Relaxed structures: InSbTe3

In InSbTe3, every Te atom was replaced by S or Se. Each began in the structure of InSbTe3, and the atoms and the lattice relaxed within its symmetry.

InSbS3 (C2/m), relaxed in PBE+D3(BJ) (VASP):
{"group": "C2/m", "cell": {"a": 17.942, "b": 3.838, "c": 6.649, "beta": 97.15}, "sites": [["In", "4i", 0.0996, 0.5, 0.1997], ["S", "2a", 0, 0, 0], ["S", "2d", 0, 0.5, 0.5], ["S", "4i", 0.1733, 0, 0.388], ["S", "4i", 0.1774, 0.5, 0.8961], ["Sb", "4i", 0.099, 0, 0.6983]]}
